Relaxed structures: Sr3PbSn2O9

Hydrostatic pressure was applied to Sr3PbSn2O9. The atoms and the lattice relaxed at each pressure.

Sr3PbSn2O9 (P-3m1), at 4 GPa, relaxed in HSE06 (VASP):
{"group": "P-3m1", "cell": {"a": 5.762, "c": 7.068}, "sites": [["O", "3e", 0, 0.5, 0], ["O", "6i", 0.1699, 0.3398, 0.672], ["Pb", "1b", 0, 0, 0.5], ["Sn", "2d", "1/3", "2/3", 0.8385], ["Sr", "1a", 0, 0, 0], ["Sr", "2d", "1/3", "2/3", 0.3337]]}

Sr3PbSn2O9 (P-3m1), at 4 GPa, relaxed in PBEsol (VASP):
{"group": "P-3m1", "cell": {"a": 5.772, "c": 7.075}, "sites": [["O", "3e", 0, 0.5, 0], ["O", "6i", 0.1701, 0.3402, 0.6723], ["Pb", "1b", 0, 0, 0.5], ["Sn", "2d", "1/3", "2/3", 0.839], ["Sr", "1a", 0, 0, 0], ["Sr", "2d", "1/3", "2/3", 0.3344]]}

Sr3PbSn2O9 (P-3m1), at 4 GPa, relaxed in r2SCAN (VASP):
{"group": "P-3m1", "cell": {"a": 5.78, "c": 7.084}, "sites": [["O", "3e", 0, 0.5, 0], ["O", "6i", 0.1702, 0.3405, 0.6724], ["Pb", "1b", 0, 0, 0.5], ["Sn", "2d", "1/3", "2/3", 0.8391], ["Sr", "1a", 0, 0, 0], ["Sr", "2d", "1/3", "2/3", 0.3345]]}

Sr3PbSn2O9 (P-3m1), at 8 GPa, relaxed in HSE06 (VASP):
{"group": "P-3m1", "cell": {"a": 5.72, "c": 7.017}, "sites": [["O", "3e", 0, 0.5, 0], ["O", "6i", 0.1699, 0.3398, 0.6719], ["Pb", "1b", 0, 0, 0.5], ["Sn", "2d", "1/3", "2/3", 0.8386], ["Sr", "1a", 0, 0, 0], ["Sr", "2d", "1/3", "2/3", 0.334]]}

Sr3PbSn2O9 (P-3m1), at 8 GPa, relaxed in PBEsol (VASP):
{"group": "P-3m1", "cell": {"a": 5.727, "c": 7.02}, "sites": [["O", "3e", 0, 0.5, 0], ["O", "6i", 0.1701, 0.3402, 0.6722], ["Pb", "1b", 0, 0, 0.5], ["Sn", "2d", "1/3", "2/3", 0.8391], ["Sr", "1a", 0, 0, 0], ["Sr", "2d", "1/3", "2/3", 0.3347]]}

Sr3PbSn2O9 (P-3m1), at 8 GPa, relaxed in r2SCAN (VASP):
{"group": "P-3m1", "cell": {"a": 5.737, "c": 7.032}, "sites": [["O", "3e", 0, 0.5, 0], ["O", "6i", 0.1702, 0.3404, 0.6723], ["Pb", "1b", 0, 0, 0.5], ["Sn", "2d", "1/3", "2/3", 0.8391], ["Sr", "1a", 0, 0, 0], ["Sr", "2d", "1/3", "2/3", 0.3347]]}

Sr3PbSn2O9 (P-3m1), at 16 GPa, relaxed in HSE06 (VASP):
{"group": "P-3m1", "cell": {"a": 5.647, "c": 6.928}, "sites": [["O", "3e", 0, 0.5, 0], ["O", "6i", 0.1699, 0.3398, 0.6718], ["Pb", "1b", 0, 0, 0.5], ["Sn", "2d", "1/3", "2/3", 0.8387], ["Sr", "1a", 0, 0, 0], ["Sr", "2d", "1/3", "2/3", 0.3343]]}

Sr3PbSn2O9 (P-3m1), at 16 GPa, relaxed in PBEsol (VASP):
{"group": "P-3m1", "cell": {"a": 5.651, "c": 6.927}, "sites": [["O", "3e", 0, 0.5, 0], ["O", "6i", 0.1701, 0.3402, 0.6719], ["Pb", "1b", 0, 0, 0.5], ["Sn", "2d", "1/3", "2/3", 0.8392], ["Sr", "1a", 0, 0, 0], ["Sr", "2d", "1/3", "2/3", 0.335]]}

Sr3PbSn2O9 (P-3m1), at 16 GPa, relaxed in r2SCAN (VASP):
{"group": "P-3m1", "cell": {"a": 5.664, "c": 6.942}, "sites": [["O", "3e", 0, 0.5, 0], ["O", "6i", 0.1702, 0.3404, 0.6721], ["Pb", "1b", 0, 0, 0.5], ["Sn", "2d", "1/3", "2/3", 0.8392], ["Sr", "1a", 0, 0, 0], ["Sr", "2d", "1/3", "2/3", 0.335]]}
